Relaxed structures: Ta3VN4

Films of Ta3VN4 with (11-20) faces were cut to different thicknesses. Each has the bulk's composition, and bare surfaces. The in-plane lattice was held at the bulk's, and all atoms relaxed.

Ta3VN4 (P-6m2), relaxed in r2SCAN (our DFT code):
{"group": "P-6m2", "cell": {"a": 2.899, "c": 11.282}, "sites": [["N", "2i", "2/3", "1/3", 0.1159], ["N", "2i", "2/3", "1/3", 0.3718], ["Ta", "1b", 0, 0, 0.5], ["Ta", "2g", 0, 0, 0.2429], ["V", "1a", 0, 0, 0]]}

Ta3VN4 (P-6m2), relaxed in SG4 (VASP):
{"group": "P-6m2", "cell": {"a": 2.886, "c": 11.236}, "sites": [["N", "2i", "2/3", "1/3", 0.1155], ["N", "2i", "2/3", "1/3", 0.3717], ["Ta", "1b", 0, 0, 0.5], ["Ta", "2g", 0, 0, 0.2428], ["V", "1a", 0, 0, 0]]}

The (11-20) surface of Ta3VN4 (P-6m2), 4.3 Å film, relaxed in r2SCAN (our DFT code):
24
Lattice="11.2823 0 0 0 5.0217 0 0 0 15.8857" pbc="T T F"
Ta 5.641 2.594 6.538
Ta 2.755 2.61 6.554
Ta 8.527 2.61 6.554
N 1.404 4.128 6.625
N 4.214 4.06 6.601
N 7.068 4.06 6.601
N 9.878 4.128 6.625
V 0 2.757 6.836
N 1.405 1.635 7.943
N 4.227 1.623 7.943
N 7.055 1.623 7.943
N 9.877 1.635 7.943
V 0 4.967 7.943
Ta 2.773 5.01 7.943
Ta 5.641 4.952 7.943
Ta 8.51 5.01 7.943
V 0 2.757 9.05
Ta 2.755 2.61 9.332
Ta 5.641 2.594 9.347
Ta 8.527 2.61 9.332
N 1.404 4.128 9.261
N 4.214 4.06 9.285
N 7.068 4.06 9.285
N 9.878 4.128 9.261

The (11-20) surface of Ta3VN4 (P-6m2), 4.3 Å film, relaxed in PBEsol (our DFT code):
24
Lattice="11.2298 0 0 0 4.9981 0 0 0 15.8857" pbc="T T F"
Ta 2.736 2.595 6.559
Ta 5.615 2.589 6.553
Ta 8.493 2.595 6.559
N 4.185 4.048 6.609
N 7.044 4.048 6.609
N 1.375 4.095 6.642
N 9.855 4.095 6.642
V 0 2.721 6.817
N 1.384 1.631 7.943
N 4.198 1.633 7.943
N 7.032 1.633 7.943
N 9.846 1.631 7.943
V 0 4.942 7.943
Ta 2.759 4.989 7.943
Ta 5.615 4.952 7.943
Ta 8.471 4.989 7.943
V 0 2.721 9.069
N 1.375 4.095 9.244
N 9.855 4.095 9.244
Ta 2.736 2.595 9.326
Ta 5.615 2.589 9.332
Ta 8.493 2.595 9.326
N 4.185 4.048 9.276
N 7.044 4.048 9.276

The (11-20) surface of Ta3VN4 (P-6m2), 4.3 Å film, relaxed in SG4 (VASP):
24
Lattice="11.236 0 0 0 4.9988 0 0 0 15.8857" pbc="T T F"
Ta 2.739 2.593 6.558
Ta 5.618 2.589 6.552
Ta 8.497 2.593 6.558
N 1.374 4.095 6.638
N 4.188 4.051 6.606
N 7.048 4.051 6.606
N 9.862 4.095 6.638
V 0 2.72 6.809
N 1.384 1.633 7.943
N 4.199 1.634 7.943
N 7.037 1.634 7.943
N 9.852 1.633 7.943
V 0 4.943 7.943
Ta 2.76 4.988 7.943
Ta 5.618 4.953 7.943
Ta 8.476 4.988 7.943
V 0 2.72 9.076
N 1.374 4.095 9.248
N 9.862 4.095 9.248
Ta 2.739 2.593 9.327
Ta 5.618 2.589 9.333
Ta 8.497 2.593 9.327
N 4.188 4.051 9.28
N 7.048 4.051 9.28

The (11-20) surface of Ta3VN4 (P-6m2), 5.8 Å film, spin-polarized, relaxed in r2SCAN (our DFT code):
32
Lattice="11.2823 0 0 0 5.0217 0 0 0 17.3285" pbc="T T F"
Ta 2.756 2.631 6.548
Ta 5.641 2.613 6.535
Ta 8.526 2.631 6.548
N 1.347 4.086 6.649
N 4.202 4.082 6.609
N 7.081 4.082 6.609
N 9.935 4.086 6.649
V 0 2.671 6.75
N 1.367 1.668 7.907
N 4.201 1.665 7.888
N 7.081 1.665 7.888
N 9.915 1.668 7.907
V 0 4.993 7.926
Ta 2.761 5.007 7.907
Ta 5.641 5.012 7.904
Ta 8.521 5.007 7.907
V 0 2.482 9.403
Ta 2.761 2.496 9.421
Ta 5.641 2.501 9.425
Ta 8.521 2.496 9.421
N 1.367 4.178 9.421
N 4.201 4.175 9.44
N 7.081 4.175 9.44
N 9.915 4.178 9.421
V 0 0.16 10.579
N 1.347 1.575 10.68
N 4.202 1.572 10.719
N 7.081 1.572 10.719
N 9.935 1.575 10.68
Ta 2.756 0.121 10.78
Ta 5.641 0.103 10.793
Ta 8.526 0.121 10.78

The (11-20) surface of Ta3VN4 (P-6m2), 5.8 Å film, spin-polarized, relaxed in PBEsol (our DFT code) (doubtful):
32
Lattice="11.2298 0 0 0 4.9981 0 0 0 17.3285" pbc="T T F"
Ta 2.722 2.604 6.564
Ta 5.615 2.611 6.562
Ta 8.508 2.604 6.564
N 4.174 4.049 6.618
N 7.055 4.049 6.618
N 1.32 4.053 6.695
N 9.91 4.053 6.695
V 0 2.662 6.775
N 1.341 1.655 7.917
N 4.187 1.666 7.892
N 7.043 1.666 7.892
N 9.888 1.655 7.917
V 0 4.995 7.945
Ta 2.745 4.997 7.901
Ta 5.615 4.997 7.9
Ta 8.484 4.997 7.901
V 0 2.496 9.383
Ta 2.745 2.498 9.427
Ta 5.615 2.498 9.429
Ta 8.484 2.498 9.427
N 1.341 4.154 9.411
N 4.187 4.165 9.437
N 7.043 4.165 9.437
N 9.888 4.154 9.411
V 0 0.163 10.553
N 1.32 1.554 10.634
N 9.91 1.554 10.634
N 4.174 1.55 10.71
N 7.055 1.55 10.71
Ta 2.722 0.105 10.765
Ta 5.615 0.112 10.766
Ta 8.508 0.105 10.765

The (11-20) surface of Ta3VN4 (P-6m2), 7.2 Å film, spin-polarized, relaxed in r2SCAN (our DFT code) (doubtful):
40
Lattice="11.2823 0 0 0 5.0217 0 0 0 18.7713" pbc="T T F"
Ta 2.742 2.623 6.533
Ta 5.641 2.614 6.521
Ta 8.54 2.623 6.533
N 4.197 4.068 6.593
N 7.085 4.068 6.593
V 0 2.666 6.74
N 1.342 4.083 6.653
N 9.94 4.083 6.653
N 1.355 1.659 7.934
N 4.207 1.662 7.893
N 7.075 1.662 7.893
N 9.927 1.659 7.934
Ta 2.757 5.014 7.894
Ta 5.641 5.017 7.894
Ta 8.526 5.014 7.894
V 0 5.001 7.963
V 0 2.511 9.386
Ta 2.762 2.505 9.386
Ta 5.641 2.505 9.386
Ta 8.52 2.505 9.386
N 1.36 4.215 9.386
N 4.206 4.213 9.386
N 7.077 4.213 9.386
N 9.922 4.215 9.386
N 1.355 1.659 10.837
N 9.927 1.659 10.837
V 0 5.001 10.808
N 4.207 1.662 10.878
N 7.075 1.662 10.878
Ta 2.757 5.014 10.877
Ta 5.641 5.017 10.877
Ta 8.526 5.014 10.877
V 0 2.666 12.031
N 1.342 4.083 12.119
N 9.94 4.083 12.119
Ta 2.742 2.623 12.239
Ta 8.54 2.623 12.239
N 4.197 4.068 12.178
N 7.085 4.068 12.178
Ta 5.641 2.614 12.251

The (11-20) surface of Ta3VN4 (P-6m2), 7.2 Å film, spin-polarized, relaxed in PBEsol (our DFT code):
40
Lattice="11.2298 0 0 0 4.9981 0 0 0 18.7713" pbc="T T F"
Ta 5.615 2.601 6.538
Ta 2.721 2.598 6.551
Ta 8.508 2.598 6.551
N 4.172 4.044 6.61
N 7.058 4.044 6.61
N 1.316 4.05 6.695
N 9.914 4.05 6.695
V 0 2.652 6.767
N 4.186 1.66 7.901
N 7.044 1.66 7.901
Ta 2.742 4.995 7.899
Ta 5.615 4.997 7.896
Ta 8.488 4.995 7.899
N 1.334 1.654 7.958
N 9.896 1.654 7.958
V 0 4.989 7.98
V 0 2.503 9.386
Ta 2.747 2.501 9.386
Ta 5.615 2.506 9.386
Ta 8.483 2.501 9.386
N 1.338 4.193 9.386
N 4.186 4.201 9.386
N 7.043 4.201 9.386
N 9.892 4.193 9.386
N 1.334 1.654 10.813
N 9.896 1.654 10.813
V 0 4.989 10.791
N 4.186 1.66 10.871
N 7.044 1.66 10.871
Ta 2.742 4.995 10.872
Ta 5.615 4.997 10.875
Ta 8.488 4.995 10.872
V 0 2.652 12.005
N 1.316 4.05 12.076
N 9.914 4.05 12.076
Ta 2.721 2.598 12.22
Ta 5.615 2.601 12.233
Ta 8.508 2.598 12.22
N 4.172 4.044 12.161
N 7.058 4.044 12.161
